Relaxed structures: Na2S

The crystal structure of Na2S was changed from Fm-3m to Pnma or P63/mmc. The composition was held, and the atoms and the lattice relaxed within each structure's symmetry.

Na2S (P63/mmc), unstable to distortion according to a learned potential, relaxed in PBE (GPAW):
{"group": "P6_3/mmc", "cell": {"a": 4.659, "c": 6.634}, "sites": [["Na", "2a", 0, 0, 0], ["Na", "2d", "1/3", "2/3", 0.75], ["S", "2c", "1/3", "2/3", 0.25]]}
